Relaxed structures: SrMgPdGe2

In SrMgPdGe2, a fraction x of the Ge atoms was replaced by Sn. Every composition used one cell of 10 atoms with 4 of these sites, and the atoms and the lattice relaxed.

SrMgPdGe2 (F222), relaxed in r2SCAN (our DFT code):
{"group": "F222", "cell": {"a": 6.102, "b": 6.106, "c": 11.166}, "sites": [["Ge", "8g", 0, 0, 0.3877], ["Mg", "4c", 0.25, 0.25, 0.25], ["Pd", "4d", 0.25, 0.25, 0.75], ["Sr", "4a", 0, 0, 0]]}

SrMgPdGe2 (F222), relaxed in PBEsol (our DFT code):
{"group": "F222", "cell": {"a": 6.046, "b": 6.049, "c": 11.111}, "sites": [["Ge", "8g", 0, 0, 0.3877], ["Mg", "4c", 0.25, 0.25, 0.25], ["Pd", "4d", 0.25, 0.25, 0.75], ["Sr", "4a", 0, 0, 0]]}

SrMgPdGe2 (F222), relaxed in optB86b-vdW (VASP):
{"group": "F222", "cell": {"a": 6.08, "b": 6.084, "c": 11.188}, "sites": [["Ge", "8g", 0, 0, 0.3877], ["Mg", "4c", 0.25, 0.25, 0.25], ["Pd", "4d", 0.25, 0.25, 0.75], ["Sr", "4a", 0, 0, 0]]}

SrMgPdGe2 (F222), relaxed in r2SCAN+rVV10 (our DFT code):
{"group": "F222", "cell": {"a": 6.073, "b": 6.077, "c": 11.134}, "sites": [["Ge", "8g", 0, 0, 0.3879], ["Mg", "4c", 0.25, 0.25, 0.25], ["Pd", "4d", 0.25, 0.25, 0.75], ["Sr", "4a", 0, 0, 0]]}

SrMgPdGe2 (F222), relaxed in HISS (our DFT code):
{"group": "F222", "cell": {"a": 6.099, "b": 6.103, "c": 11.137}, "sites": [["Ge", "8g", 0, 0, 0.3896], ["Mg", "4c", 0.25, 0.25, 0.25], ["Pd", "4d", 0.25, 0.25, 0.75], ["Sr", "4a", 0, 0, 0]]}

SrMgPdGe2 (F222), relaxed in HSE06 (our DFT code):
{"group": "F222", "cell": {"a": 6.11, "b": 6.114, "c": 11.171}, "sites": [["Ge", "8g", 0, 0, 0.3886], ["Mg", "4c", 0.25, 0.25, 0.25], ["Pd", "4d", 0.25, 0.25, 0.75], ["Sr", "4a", 0, 0, 0]]}

Sr2Mg2Pd2SnGe3 (C2), relaxed in PBEsol (our DFT code):
{"group": "C2", "cell": {"a": 6.147, "b": 11.277, "c": 6.167, "beta": 90.45}, "sites": [["Ge", "2a", 0, 0.3821, 0], ["Ge", "2b", 0, 0.106, 0.5], ["Ge", "2b", 0, 0.8856, 0.5], ["Mg", "4c", 0.2328, 0.253, 0.2688], ["Pd", "4c", 0.2361, 0.2539, 0.735], ["Sn", "2a", 0, 0.6202, 0], ["Sr", "2a", 0, 0.9918, 0], ["Sr", "2b", 0, 0.5005, 0.5]]}

Sr2Mg2Pd2SnGe3 (C2), relaxed in HISS (our DFT code):
{"group": "C2", "cell": {"a": 6.204, "b": 11.307, "c": 6.222, "beta": 90.75}, "sites": [["Ge", "2a", 0, 0.3846, 0], ["Ge", "2b", 0, 0.1038, 0.5], ["Ge", "2b", 0, 0.8874, 0.5], ["Mg", "4c", 0.2309, 0.2533, 0.2696], ["Pd", "4c", 0.2337, 0.2531, 0.7332], ["Sn", "2a", 0, 0.6202, 0], ["Sr", "2a", 0, 0.9906, 0], ["Sr", "2b", 0, 0.5006, 0.5]]}

SrMgPdSnGe (C2221), relaxed in PBEsol (our DFT code):
{"group": "C222_1", "cell": {"a": 6.374, "b": 11.4, "c": 6.177}, "sites": [["Ge", "4b", 0, 0.1409, 0.25], ["Mg", "4a", 0.2119, 0, 0.5], ["Pd", "4a", 0.2197, 0, 0], ["Sn", "4b", 0, 0.3755, 0.25], ["Sr", "4b", 0, 0.2562, 0.75]]}

SrMgPdSnGe (C2221), relaxed in optB86b-vdW (VASP):
{"group": "C222_1", "cell": {"a": 6.413, "b": 11.48, "c": 6.209}, "sites": [["Ge", "4b", 0, 0.1417, 0.25], ["Mg", "4a", 0.2109, 0, 0.5], ["Pd", "4a", 0.2183, 0, 0], ["Sn", "4b", 0, 0.3762, 0.25], ["Sr", "4b", 0, 0.2564, 0.75]]}

SrMgPdSnGe (C2221), relaxed in r2SCAN+rVV10 (our DFT code):
{"group": "C222_1", "cell": {"a": 6.378, "b": 11.444, "c": 6.217}, "sites": [["Ge", "4b", 0, 0.1405, 0.25], ["Mg", "4a", 0.2122, 0, 0.5], ["Pd", "4a", 0.2205, 0, 0], ["Sn", "4b", 0, 0.3747, 0.25], ["Sr", "4b", 0, 0.2564, 0.75]]}

SrMgPdSnGe (C2221), relaxed in HISS (our DFT code):
{"group": "C222_1", "cell": {"a": 6.416, "b": 11.445, "c": 6.24}, "sites": [["Ge", "4b", 0, 0.1429, 0.25], ["Mg", "4a", 0.2102, 0, 0.5], ["Pd", "4a", 0.2189, 0, 0], ["Sn", "4b", 0, 0.3744, 0.25], ["Sr", "4b", 0, 0.2569, 0.75]]}

SrMgPdSnGe (C2221), relaxed in HSE06 (our DFT code):
{"group": "C222_1", "cell": {"a": 6.44, "b": 11.455, "c": 6.249}, "sites": [["Ge", "4b", 0, 0.1424, 0.25], ["Mg", "4a", 0.2098, 0, 0.5], ["Pd", "4a", 0.2181, 0, 0], ["Sn", "4b", 0, 0.376, 0.25], ["Sr", "4b", 0, 0.257, 0.75]]}

SrMgPdSnGe (C2221), relaxed in rev-vdW-DF2 (CP2K):
{"group": "C222_1", "cell": {"a": 6.483, "b": 11.608, "c": 6.268}, "sites": [["Ge", "4b", 0, 0.14, 0.25], ["Mg", "4a", 0.2148, 0, 0.5], ["Pd", "4a", 0.2134, 0, 0], ["Sn", "4b", 0, 0.3753, 0.25], ["Sr", "4b", 0, 0.2549, 0.75]]}

Sr2Mg2Pd2Sn3Ge (C2), relaxed in PBEsol (our DFT code):
{"group": "C2", "cell": {"a": 6.369, "b": 11.666, "c": 6.308, "beta": 90.71}, "sites": [["Ge", "2a", 0, 0.3947, 0], ["Mg", "4c", 0.2176, 0.2528, 0.2281], ["Pd", "4c", 0.2267, 0.2559, 0.7671], ["Sn", "2a", 0, 0.6215, 0], ["Sn", "2b", 0, 0.1119, 0.5], ["Sn", "2b", 0, 0.8664, 0.5], ["Sr", "2a", 0, 0.99, 0], ["Sr", "2b", 0, 0.4981, 0.5]]}

Sr2Mg2Pd2Sn3Ge (C2), relaxed in HISS (our DFT code):
{"group": "C2", "cell": {"a": 6.418, "b": 11.71, "c": 6.376, "beta": 90.94}, "sites": [["Ge", "2a", 0, 0.3963, 0], ["Mg", "4c", 0.2176, 0.2531, 0.2264], ["Pd", "4c", 0.2263, 0.2555, 0.7681], ["Sn", "2a", 0, 0.6199, 0], ["Sn", "2b", 0, 0.1118, 0.5], ["Sn", "2b", 0, 0.868, 0.5], ["Sr", "2a", 0, 0.9893, 0], ["Sr", "2b", 0, 0.4975, 0.5]]}

SrMgPdSn2 (F222), relaxed in r2SCAN (our DFT code):
{"group": "F222", "cell": {"a": 6.44, "b": 6.441, "c": 12.074}, "sites": [["Mg", "4c", 0.25, 0.25, 0.25], ["Pd", "4d", 0.25, 0.25, 0.75], ["Sn", "8g", 0, 0, 0.3818], ["Sr", "4a", 0, 0, 0]]}

SrMgPdSn2 (started in F222), relaxed in PBEsol (our DFT code):
{"group": "I-4m2", "cell": {"a": 4.498, "c": 12.033}, "sites": [["Mg", "2c", 0, 0.5, 0.25], ["Pd", "2d", 0, 0.5, 0.75], ["Sn", "4e", 0, 0, 0.3825], ["Sr", "2a", 0, 0, 0]]}

SrMgPdSn2 (F222), relaxed in r2SCAN+rVV10 (our DFT code):
{"group": "F222", "cell": {"a": 6.402, "b": 6.403, "c": 12.038}, "sites": [["Mg", "4c", 0.25, 0.25, 0.25], ["Pd", "4d", 0.25, 0.25, 0.75], ["Sn", "8g", 0, 0, 0.3822], ["Sr", "4a", 0, 0, 0]]}

SrMgPdSn2 (started in F222), relaxed in HISS (our DFT code):
{"group": "I-4m2", "cell": {"a": 4.547, "c": 12.06}, "sites": [["Mg", "2d", 0, 0.5, 0.75], ["Pd", "2c", 0, 0.5, 0.25], ["Sn", "4e", 0, 0, 0.3835], ["Sr", "2a", 0, 0, 0]]}
